Relaxed structures: Ga3AlN3As

In Ga3AlN3As, a fraction x of the Ga atoms was replaced by B. Every composition used one cell of 8 atoms with 3 of these sites, and the atoms and the lattice relaxed.

Ga3AlN3As (Pm), relaxed in r2SCAN (our DFT code):
{"group": "Pm", "cell": {"a": 5.48, "b": 3.348, "c": 5.909, "beta": 91.31}, "sites": [["Al", "1a", 0.5228, 0, 0.7892], ["As", "1a", 0.366, 0, 0.1543], ["Ga", "1a", 0.9387, 0, 0.1681], ["Ga", "1b", 0.0153, 0.5, 0.6687], ["Ga", "1b", 0.5217, 0.5, 0.3774], ["N", "1a", 0.8724, 0, 0.8152], ["N", "1b", 0.389, 0.5, 0.6778], ["N", "1b", 0.8741, 0.5, 0.3493]]}

Ga3AlN3As (Pm), relaxed in r2SCAN-L (VASP):
{"group": "Pm", "cell": {"a": 5.499, "b": 3.349, "c": 5.933, "beta": 91.41}, "sites": [["Al", "1a", 0.5232, 0, 0.7889], ["As", "1a", 0.3657, 0, 0.1525], ["Ga", "1a", 0.9387, 0, 0.1681], ["Ga", "1b", 0.0152, 0.5, 0.6691], ["Ga", "1b", 0.5219, 0.5, 0.378], ["N", "1a", 0.8711, 0, 0.8151], ["N", "1b", 0.39, 0.5, 0.6786], ["N", "1b", 0.8743, 0.5, 0.3497]]}

Ga3AlN3As (Pm), relaxed in HSE06 (our DFT code):
{"group": "Pm", "cell": {"a": 5.475, "b": 3.351, "c": 5.903, "beta": 91.35}, "sites": [["Al", "1a", 0.523, 0, 0.789], ["As", "1a", 0.366, 0, 0.154], ["Ga", "1a", 0.9377, 0, 0.1683], ["Ga", "1b", 0.0155, 0.5, 0.6689], ["Ga", "1b", 0.5218, 0.5, 0.3774], ["N", "1a", 0.8728, 0, 0.8155], ["N", "1b", 0.3888, 0.5, 0.6777], ["N", "1b", 0.8744, 0.5, 0.3492]]}

Ga3AlN3As (Pm), relaxed in LDA (CP2K):
{"group": "Pm", "cell": {"a": 5.454, "b": 3.312, "c": 5.885, "beta": 91.51}, "sites": [["Al", "1a", 0.5244, 0, 0.7885], ["As", "1a", 0.3649, 0, 0.1518], ["Ga", "1a", 0.9367, 0, 0.1676], ["Ga", "1b", 0.0162, 0.5, 0.6693], ["Ga", "1b", 0.5219, 0.5, 0.3789], ["N", "1a", 0.8728, 0, 0.8152], ["N", "1b", 0.3885, 0.5, 0.6787], ["N", "1b", 0.8744, 0.5, 0.35]]}

Ga2BAlN3As (Pm), relaxed in PBEsol (our DFT code):
{"group": "Pm", "cell": {"a": 5.245, "b": 3.231, "c": 5.589, "beta": 91.36}, "sites": [["Al", "1a", 0.526, 0, 0.215], ["As", "1a", 0.3827, 0, 0.804], ["B", "1b", 0.5228, 0.5, 0.6183], ["Ga", "1a", 0.934, 0, 0.829], ["Ga", "1b", 0.0191, 0.5, 0.3448], ["N", "1a", 0.8859, 0, 0.1822], ["N", "1b", 0.4061, 0.5, 0.3584], ["N", "1b", 0.8235, 0.5, 0.6483]]}

Ga2BAlN3As (Pm), relaxed in r2SCAN-L (VASP):
{"group": "Pm", "cell": {"a": 5.267, "b": 3.241, "c": 5.602, "beta": 91.26}, "sites": [["Al", "1a", 0.5261, 0, 0.2146], ["As", "1a", 0.383, 0, 0.8054], ["B", "1b", 0.5228, 0.5, 0.6188], ["Ga", "1a", 0.9359, 0, 0.8287], ["Ga", "1b", 0.0174, 0.5, 0.344], ["N", "1a", 0.8833, 0, 0.1824], ["N", "1b", 0.4077, 0.5, 0.3571], ["N", "1b", 0.8238, 0.5, 0.6489]]}

Ga2BAlN3As (Pm), relaxed in HSE06 (our DFT code):
{"group": "Pm", "cell": {"a": 5.244, "b": 3.23, "c": 5.585, "beta": 91.38}, "sites": [["Al", "1a", 0.5267, 0, 0.2154], ["As", "1a", 0.3826, 0, 0.8038], ["B", "1b", 0.5232, 0.5, 0.6185], ["Ga", "1a", 0.9331, 0, 0.829], ["Ga", "1b", 0.0184, 0.5, 0.3446], ["N", "1a", 0.8854, 0, 0.1822], ["N", "1b", 0.4066, 0.5, 0.3578], ["N", "1b", 0.824, 0.5, 0.6486]]}

Ga2BAlN3As (Pm), relaxed in LDA (CP2K):
{"group": "Pm", "cell": {"a": 5.216, "b": 3.205, "c": 5.553, "beta": 91.19}, "sites": [["Al", "1a", 0.5259, 0, 0.2143], ["As", "1a", 0.3835, 0, 0.8044], ["B", "1b", 0.5223, 0.5, 0.6188], ["Ga", "1a", 0.9355, 0, 0.8289], ["Ga", "1b", 0.019, 0.5, 0.3447], ["N", "1a", 0.8844, 0, 0.1821], ["N", "1b", 0.4063, 0.5, 0.3582], ["N", "1b", 0.8232, 0.5, 0.6485]]}

GaB2AlN3As (Pm), unstable to distortion according to a learned potential, relaxed in PBEsol (our DFT code):
{"group": "Pm", "cell": {"a": 4.87, "b": 3.077, "c": 5.495, "beta": 90.2}, "sites": [["Al", "1a", 0.5157, 0, 0.2268], ["As", "1a", 0.403, 0, 0.8091], ["B", "1b", 0.0168, 0.5, 0.3561], ["B", "1b", 0.5228, 0.5, 0.6023], ["Ga", "1a", 0.9321, 0, 0.8295], ["N", "1a", 0.9067, 0, 0.2149], ["N", "1b", 0.3501, 0.5, 0.3605], ["N", "1b", 0.8527, 0.5, 0.6007]]}

GaB2AlN3As (Pm), unstable to distortion according to a learned potential, relaxed in HSE06 (our DFT code):
{"group": "Pm", "cell": {"a": 4.87, "b": 3.08, "c": 5.477, "beta": 90.18}, "sites": [["Al", "1a", 0.5156, 0, 0.2272], ["As", "1a", 0.4028, 0, 0.8085], ["B", "1b", 0.0162, 0.5, 0.3565], ["B", "1b", 0.5229, 0.5, 0.6032], ["Ga", "1a", 0.9327, 0, 0.8291], ["N", "1a", 0.9054, 0, 0.2135], ["N", "1b", 0.3514, 0.5, 0.3595], ["N", "1b", 0.853, 0.5, 0.6025]]}

GaB2AlN3As (Pm), unstable to distortion according to a learned potential, relaxed in LDA (CP2K):
{"group": "Pm", "cell": {"a": 4.851, "b": 3.05, "c": 5.448, "beta": 90.07}, "sites": [["Al", "1a", 0.5155, 0, 0.2259], ["As", "1a", 0.4036, 0, 0.809], ["B", "1b", 0.016, 0.5, 0.3556], ["B", "1b", 0.5223, 0.5, 0.6029], ["Ga", "1a", 0.9344, 0, 0.8298], ["N", "1a", 0.9052, 0, 0.2152], ["N", "1b", 0.3509, 0.5, 0.3597], ["N", "1b", 0.8521, 0.5, 0.6019]]}

B3AlN3As (Pm), relaxed in r2SCAN-L (VASP):
{"group": "Pm", "cell": {"a": 5.034, "b": 2.683, "c": 6.127, "beta": 103.46}, "sites": [["Al", "1a", 0.5503, 0, 0.2155], ["As", "1a", 0.3379, 0, 0.8169], ["B", "1a", 0.926, 0, 0.7316], ["B", "1b", 0.0736, 0.5, 0.2948], ["B", "1b", 0.4924, 0.5, 0.6106], ["N", "1a", 0.9356, 0, 0.2708], ["N", "1b", 0.3865, 0.5, 0.359], ["N", "1b", 0.7976, 0.5, 0.7009]]}

B3AlN3As (Pm), relaxed in HSE06 (our DFT code):
{"group": "Pm", "cell": {"a": 5.025, "b": 2.665, "c": 6.155, "beta": 104.06}, "sites": [["Al", "1a", 0.549, 0, 0.2163], ["As", "1a", 0.3395, 0, 0.8166], ["B", "1a", 0.9268, 0, 0.7288], ["B", "1b", 0.0731, 0.5, 0.2974], ["B", "1b", 0.4933, 0.5, 0.6081], ["N", "1a", 0.9351, 0, 0.274], ["N", "1b", 0.3851, 0.5, 0.3592], ["N", "1b", 0.7981, 0.5, 0.6995]]}
